Crystal record: ZrW2MoS8 (Pmm2)

The starting structure is that of MoS2 (P6_3/mmc), with 1/2 of the Mo replaced by W and 1/4 of the Mo replaced by Zr in one ordered arrangement.

We optimised the atoms and lattice with plane-wave r2SCAN+D3(BJ) in VASP, keeping the symmetry. We then ran the hybrid HSE06+D3(BJ) (VASP) and LDA (Quantum ESPRESSO) on the result. For comparison we relaxed it with rev-vdW-DF2 (VASP).

Computing times, on virtual CPUs of a shared Intel Xeon server
Method | k-points | One run
r2SCAN+D3(BJ) (VASP) | 10×3×6 | not given
rev-vdW-DF2 (VASP) | 10×3×6 | not given
LDA (Quantum ESPRESSO) | 10×3×6 | 7.4 min on 6 CPUs
rSCAN (VASP) | 10×3×6 | not given
HSE06+D3(BJ) (VASP) | 10×4×6 | not given
PBEsol+DMFT (w2dynamics) | 10×6×4 | not given
One run is the wall time to compute the 12-atom cell from scratch, at fixed geometry with those k-points, plus any analysis of its bands, orbitals and charges, which differs between methods. HSE06+D3(BJ) (VASP) takes its exact exchange from every second k-point along each axis. DMFT's k-points and times are for primitive cells, which can have fewer atoms, and one run covers its bands and all the iterations of its loop.

The formation energy's elemental references include the S8 molecule. Optical values are for the mean permittivity over polarisations, from direct transitions, broadened by 0.1 eV or more, and lack excitons, local fields and phonons. They have a k-mesh of their own (14×4×8), which can leave them a few per cent off. In tests on known crystals, the index and extinction at 193 nm were typically 0.1 off, and at times 0.6. HSE06+D3(BJ) tends to make a metal's bands too wide and its moments too large, so a GGA is often nearer to measurement. The density of states is a broadened average over interpolated bands, and can be 20% or more from the value at the Fermi level itself.

data_ZrW2MoS8
_symmetry_space_group_name_H-M 'Pmm2'
_symmetry_Int_Tables_number 25
_cell_length_a 3.246
_cell_length_b 12.261
_cell_length_c 5.687
_cell_angle_alpha 90
_cell_angle_beta 90
_cell_angle_gamma 90
loop_
_atom_site_label
_atom_site_fract_x
_atom_site_fract_y
_atom_site_fract_z
S1 0.5 0.375 0.18
S2 0.5 0.1242 0.8334
S3 0 0.3657 0.6541
S4 0 0.1244 0.3352
Zr1 0.5 0.5 0.8173
Mo1 0.5 0 0.1684
W1 0 0 0.6656
W2 0 0.5 0.3435

Property | r2SCAN+D3(BJ) | HSE06+D3(BJ) | rev-vdW-DF2 | LDA
Formation energy (eV/atom) | −1.081 | n/a | −1.050 | n/a
Volume per atom (Å³) | 18.86 | n/a | 18.79 | n/a
Reflectance at 589 nm (%) | 33.0 | n/a | 35.3 | n/a
Refractive index at 589 nm | 3.56 | n/a | 3.81 | n/a
Extinction coefficient at 193 nm | 2.22 | n/a | 2.27 | n/a
Density of states within 0.4 eV of E_F (states/eV per atom) | 0.24 | 0.15 | 0.29 | 0.29

It has no band gap in r2SCAN+D3(BJ), and the states at the Fermi level are mainly W d and S p. It has none in HSE06+D3(BJ) either. Dynamical mean-field theory (PBEsol+DMFT in w2dynamics; U = 3.2 eV and J = 0.53 eV on Mo d; a static U of 3 eV on S p) describes the paramagnet at 600 K. Such results depend on U and J, and some true Mott insulators stay metals. The paramagnet is a Fermi liquid. It has a mass enhancement of 1.0 and no large unscreened d moment.